Relaxed structures: Si6GeSn5

One point defect at a time was put into Si6GeSn5: Ge-on-Si antisite (site 3 of 6); Ge-on-Sn antisite (site 3 of 5). The perfect cell has 36 atoms. Its lattice was held, and the atoms relaxed.

Si6GeSn5 (Cm), relaxed in r2SCAN:
{"group": "Cm", "cell": {"a": 11.634, "b": 4.141, "c": 13.927, "beta": 94.04}, "sites": [["Ge", "2a", 0.0258, 0, 0.9136], ["Si", "2a", 0.0763, 0.5, 0.1441], ["Si", "2a", 0.2402, 0, 0.939], ["Si", "2a", 0.2468, 0.5, 0.4546], ["Si", "2a", 0.2468, 0, 0.5483], ["Si", "2a", 0.4202, 0, 0.8595], ["Si", "2a", 0.4908, 0.5, 0.084], ["Sn", "2a", 0.0416, 0, 0.5977], ["Sn", "2a", 0.0711, 0.5, 0.3292], ["Sn", "2a", 0.2666, 0.5, 0.0527], ["Sn", "2a", 0.4227, 0, 0.6738], ["Sn", "2a", 0.4512, 0.5, 0.4034]]}

Si6GeSn5 (Cm), relaxed in PBEsol:
{"group": "Cm", "cell": {"a": 11.589, "b": 4.125, "c": 13.882, "beta": 94.08}, "sites": [["Ge", "2a", 0.0264, 0, 0.913], ["Si", "2a", 0.0761, 0.5, 0.1429], ["Si", "2a", 0.2403, 0, 0.9392], ["Si", "2a", 0.2457, 0.5, 0.455], ["Si", "2a", 0.2476, 0, 0.5483], ["Si", "2a", 0.4204, 0, 0.8612], ["Si", "2a", 0.4911, 0.5, 0.0838], ["Sn", "2a", 0.0415, 0, 0.5972], ["Sn", "2a", 0.0712, 0.5, 0.3281], ["Sn", "2a", 0.2668, 0.5, 0.0527], ["Sn", "2a", 0.4223, 0, 0.6753], ["Sn", "2a", 0.4506, 0.5, 0.4033]]}

A neutral Ge-on-Si antisite (site 3 of 6) in Si6GeSn5 (Cm), 36-atom cell, relaxed in r2SCAN:
36
Lattice="5.8134 -6.2119 -0.2053 -5.8134 -6.2119 0.2053 0.4895 0 -13.9186" pbc="T T T"
Ge 3.474 -6.212 -13.157
Si -2.331 -8.287 -12.978
Si -2.331 -4.137 -12.978
Ge 6.001 -6.212 -12.911
Ge 0.141 -8.288 -12.709
Ge 0.141 -4.136 -12.709
Si 1.362 -10.345 -11.994
Si 1.3 -6.212 -11.972
Si 1.362 -2.079 -11.994
Sn 1.232 -10.349 -9.409
Sn 1.213 -6.212 -9.392
Sn 1.232 -2.074 -9.409
Sn 5.621 -6.212 -8.52
Sn -0.191 -8.289 -8.289
Sn -0.191 -4.135 -8.289
Si 3.212 -6.212 -7.737
Si -2.602 -8.284 -7.527
Si -2.602 -4.14 -7.527
Si 3.167 -8.281 -6.43
Si 3.167 -4.142 -6.43
Si -2.647 -6.212 -6.227
Sn 0.769 -8.282 -5.625
Sn 0.769 -4.141 -5.625
Sn -5.051 -6.212 -5.441
Sn -0.662 -10.356 -4.555
Sn -0.667 -6.212 -4.554
Sn -0.662 -2.068 -4.555
Si -0.815 -10.354 -1.98
Si -0.817 -6.212 -1.978
Si -0.815 -2.069 -1.98
Si 0.146 -8.283 -1.178
Si 0.146 -4.141 -1.178
Si -5.66 -6.212 -0.971
Sn 2.735 -8.299 -0.852
Sn 2.735 -4.125 -0.852
Sn -3.071 -6.212 -0.623

A neutral Ge-on-Si antisite (site 3 of 6) in Si6GeSn5 (Cm), 36-atom cell, relaxed in PBEsol:
36
Lattice="5.791 -6.1871 -0.2067 -5.791 -6.1871 0.2067 0.4924 0 -13.8733" pbc="T T T"
Ge 3.461 -6.187 -13.117
Si -2.322 -8.255 -12.939
Ge 5.974 -6.187 -12.862
Si -2.322 -4.119 -12.939
Ge 0.135 -8.255 -12.659
Ge 0.135 -4.119 -12.659
Si 1.357 -10.303 -11.977
Si 1.293 -6.187 -11.954
Si 1.357 -2.071 -11.977
Sn 1.24 -10.308 -9.399
Sn 1.218 -6.187 -9.379
Sn 1.24 -2.067 -9.399
Sn 5.605 -6.187 -8.49
Sn -0.183 -8.258 -8.251
Sn -0.183 -4.116 -8.251
Si 3.197 -6.187 -7.713
Si -2.595 -8.251 -7.501
Si -2.595 -4.123 -7.501
Si 3.173 -8.248 -6.415
Si 3.173 -4.126 -6.415
Si -2.62 -6.187 -6.212
Sn 0.78 -8.249 -5.602
Sn 0.78 -4.125 -5.602
Sn -5.02 -6.187 -5.423
Sn -0.657 -10.315 -4.525
Sn -0.664 -6.187 -4.523
Sn -0.657 -2.059 -4.525
Si -0.812 -10.314 -1.958
Si -0.815 -6.187 -1.956
Si -0.812 -2.061 -1.958
Si 0.138 -8.25 -1.171
Si 0.138 -4.125 -1.171
Si -5.644 -6.187 -0.963
Sn 2.718 -8.266 -0.855
Sn 2.718 -4.108 -0.855
Sn -3.064 -6.187 -0.621

A neutral Ge-on-Sn antisite (site 3 of 5) in Si6GeSn5 (Cm), 36-atom cell, relaxed in r2SCAN:
36
Lattice="5.8134 -6.2119 -0.2053 -5.8134 -6.2119 0.2053 0.4895 0 -13.9186" pbc="T T T"
Si 3.482 -6.212 -13.181
Si -2.331 -8.27 -13.007
Si -2.331 -4.154 -13.007
Ge 5.967 -6.212 -12.91
Ge 0.151 -8.269 -12.745
Ge 0.151 -4.155 -12.745
Si 1.356 -10.347 -12
Si 1.347 -6.212 -11.997
Si 1.356 -2.077 -12
Sn 1.243 -10.354 -9.39
Sn 1.206 -6.212 -9.403
Sn 1.243 -2.07 -9.39
Sn 5.644 -6.212 -8.466
Sn -0.195 -8.291 -8.271
Sn -0.195 -4.132 -8.271
Si 3.208 -6.212 -7.73
Si -2.604 -8.288 -7.472
Si -2.604 -4.136 -7.472
Si 3.126 -8.255 -6.392
Si 3.126 -4.169 -6.392
Si -2.567 -6.212 -6.134
Sn 0.705 -8.203 -5.576
Sn 0.705 -4.221 -5.576
Sn -5 -6.212 -5.388
Sn -0.665 -10.351 -4.554
Ge -0.66 -6.212 -4.595
Sn -0.665 -2.072 -4.554
Si -0.812 -6.212 -2.141
Si -0.815 -10.359 -1.982
Si -0.815 -2.064 -1.982
Si 0.147 -8.268 -1.229
Si 0.147 -4.156 -1.229
Si -5.659 -6.212 -0.969
Sn 2.737 -8.279 -0.844
Sn 2.737 -4.145 -0.844
Sn -3.056 -6.212 -0.695

A neutral Ge-on-Sn antisite (site 3 of 5) in Si6GeSn5 (Cm), 36-atom cell, relaxed in PBEsol:
36
Lattice="5.791 -6.1871 -0.2067 -5.791 -6.1871 0.2067 0.4924 0 -13.8733" pbc="T T T"
Si 3.469 -6.187 -13.143
Si -2.322 -8.237 -12.97
Si -2.322 -4.137 -12.97
Ge 5.939 -6.187 -12.862
Ge 0.145 -8.236 -12.7
Ge 0.145 -4.138 -12.7
Si 1.351 -10.305 -11.985
Si 1.343 -6.187 -11.978
Si 1.351 -2.069 -11.985
Sn 1.251 -10.315 -9.381
Sn 1.207 -6.187 -9.39
Sn 1.251 -2.059 -9.381
Sn 5.628 -6.187 -8.426
Sn -0.182 -8.263 -8.225
Sn -0.182 -4.111 -8.225
Si 3.189 -6.187 -7.708
Si -2.597 -8.254 -7.447
Si -2.597 -4.12 -7.447
Si 3.125 -8.222 -6.379
Si 3.125 -4.152 -6.379
Si -2.538 -6.187 -6.122
Sn 0.716 -8.17 -5.541
Sn 0.716 -4.204 -5.541
Sn -4.962 -6.187 -5.363
Ge -0.657 -6.187 -4.565
Sn -0.663 -10.315 -4.529
Sn -0.663 -2.06 -4.529
Si -0.811 -6.187 -2.121
Si -0.812 -10.318 -1.963
Si -0.812 -2.056 -1.963
Si 0.138 -8.233 -1.225
Si 0.138 -4.141 -1.225
Si -5.641 -6.187 -0.961
Sn 2.721 -8.245 -0.846
Sn 2.721 -4.129 -0.846
Sn -3.046 -6.187 -0.696
